MnB2MoO6 (R-3)

MnB2MoO6 was derived from MnB2VO6 (R-3; itself made from VBO3 by substitution) by replacing V by Mo. The last PBEsol run on this cell left a force of 0.19 eV/Å and a stress of 2.6 GPa, so it isn't at rest in the electronic state that this run found.

Structure relaxed by PBEsol in the program VASP. Also run on that structure: LAK (VASP) and the hybrid HSEsol (VASP). Relaxed separately: the machine-learned potential MACE-MPA-0.

Computing times, on virtual CPUs of a shared server
Method | k-points | One run
PBEsol (VASP) | 8×8×8 | 3 min on 4 CPUs
LAK (VASP) | 8×8×8 | 4.8 min on 8 CPUs
HSEsol (VASP) | 4×4×4 | 32 min on 16 CPUs
MACE-MPA-0 | n/a | under 1 s on 1 CPU
One run is the wall time to compute the 10-atom cell from scratch, at fixed geometry with those k-points, plus any analysis of its bands, orbitals and charges, which differs between methods.

The density of states is a broadened average over interpolated bands, and can be 20% or more from the value at the Fermi level itself. PBEsol often misses the gap of magnetic compounds like this one. The formation energy's elemental references include antiferromagnetic fcc Mn. Bulk MnB2MoO6 was computed with parallel spins. At its relaxed geometry under PBEsol, the lower of two antiparallel starts ends about 255 meV per magnetic atom lower, so the moment, gap and stability given are not the ground state's.

The crystal is trigonal, R-3 (No. 148, hexagonal axes), with a = 4.714 Å, c = 14.846 Å. Its sites are B 6c (0, 0, 0.2477); O 18f (0.3781, 0.0350, 0.0856); Mo 3b (0, 0, 1/2); Mn 3a (0, 0, 0).

Formation energy (eV/atom): PBEsol gives −2.018
Spin moment per atom (μB): PBEsol gives 0.70, LAK gives 0.70, HSEsol gives 0.50
Volume per atom (Å³): PBEsol gives 9.52, MACE-MPA-0 gives 10.40
Bulk modulus (GPa): MACE-MPA-0 gives 119
Density of states at E_F (states/eV per atom): PBEsol gives 0.44, LAK gives 0.24

It has no band gap in PBEsol. Local-orbital PBE in the program CP2K disagrees on the density of states at E_F, giving 1.06 states/eV per atom.

At 0 K, MACE-MPA-0 finds no imaginary vibration in a supercell of 80 atoms.